Relaxed structures: ScGe2SbTe5

One point defect at a time was put into ScGe2SbTe5: Sc vacancy; Sb-on-Sc antisite; Ge vacancy (site 2 of 2). The perfect cell has 36 atoms. Its lattice was held, and the atoms relaxed.

A neutral Sc vacancy in ScGe2SbTe5 (P3m1), 36-atom cell, relaxed in rev-vdW-DF2 (VASP):
{"group": "P3m1", "cell": {"a": 8.429, "c": 17.062}, "sites": [["Ge", "1b", "1/3", "2/3", 0.1417], ["Ge", "1c", "2/3", "1/3", 0.9167], ["Ge", "3d", 0.1669, 0.3339, 0.8883], ["Ge", "3d", 0.334, 0.167, 0.0991], ["Sb", "1a", 0, 0, 0.6821], ["Sb", "3d", 0.5051, 0.0102, 0.6631], ["Sc", "3d", 0.5011, 0.0022, 0.3215], ["Te", "1a", 0, 0, 0.0072], ["Te", "1b", "1/3", "2/3", 0.4134], ["Te", "1b", "1/3", "2/3", 0.7956], ["Te", "1c", "2/3", "1/3", 0.2186], ["Te", "1c", "2/3", "1/3", 0.5473], ["Te", "3d", 0.0019, 0.5009, 0.0086], ["Te", "3d", 0.1637, 0.3273, 0.5716], ["Te", "3d", 0.1658, 0.3315, 0.2222], ["Te", "3d", 0.33, 0.165, 0.4109], ["Te", "3d", 0.3369, 0.1685, 0.8011]]}

A neutral Sb-on-Sc antisite in ScGe2SbTe5 (P3m1), 36-atom cell, relaxed in rev-vdW-DF2 (VASP):
{"group": "P3m1", "cell": {"a": 8.429, "c": 17.062}, "sites": [["Ge", "1b", "1/3", "2/3", 0.1127], ["Ge", "1c", "2/3", "1/3", 0.9042], ["Ge", "3d", 0.166, 0.3321, 0.8952], ["Ge", "3d", 0.3354, 0.1677, 0.0977], ["Sb", "1a", 0, 0, 0.3305], ["Sb", "1a", 0, 0, 0.6803], ["Sb", "3d", 0.0008, 0.5004, 0.6778], ["Sc", "3d", 0.0051, 0.5026, 0.3129], ["Te", "1a", 0, 0, 0.0049], ["Te", "1b", "1/3", "2/3", 0.4063], ["Te", "1b", "1/3", "2/3", 0.8025], ["Te", "1c", "2/3", "1/3", 0.2106], ["Te", "1c", "2/3", "1/3", 0.5779], ["Te", "3d", 0.0021, 0.501, 0.0047], ["Te", "3d", 0.1661, 0.3321, 0.578], ["Te", "3d", 0.1696, 0.3392, 0.2092], ["Te", "3d", 0.3351, 0.1676, 0.803], ["Te", "3d", 0.3517, 0.1758, 0.4116]]}

A neutral Ge vacancy (site 2 of 2) in ScGe2SbTe5 (P3m1), 36-atom cell, relaxed in rev-vdW-DF2 (VASP):
{"group": "P3m1", "cell": {"a": 8.429, "c": 17.062}, "sites": [["Ge", "1b", "1/3", "2/3", 0.9235], ["Ge", "3d", 0.3324, 0.1662, 0.8925], ["Ge", "3d", 0.5008, 0.0016, 0.099], ["Sb", "1c", "2/3", "1/3", 0.6881], ["Sb", "3d", 0.1672, 0.3343, 0.6722], ["Sc", "1c", "2/3", "1/3", 0.3153], ["Sc", "3d", 0.1653, 0.3305, 0.3151], ["Te", "1a", 0, 0, 0.4084], ["Te", "1a", 0, 0, 0.8004], ["Te", "1b", "1/3", "2/3", 0.2161], ["Te", "1b", "1/3", "2/3", 0.5709], ["Te", "1c", "2/3", "1/3", 0.0057], ["Te", "3d", 0.0019, 0.5009, 0.4084], ["Te", "3d", 0.0046, 0.5023, 0.803], ["Te", "3d", 0.1641, 0.3281, 0.0088], ["Te", "3d", 0.337, 0.1685, 0.2157], ["Te", "3d", 0.3397, 0.1699, 0.5755]]}
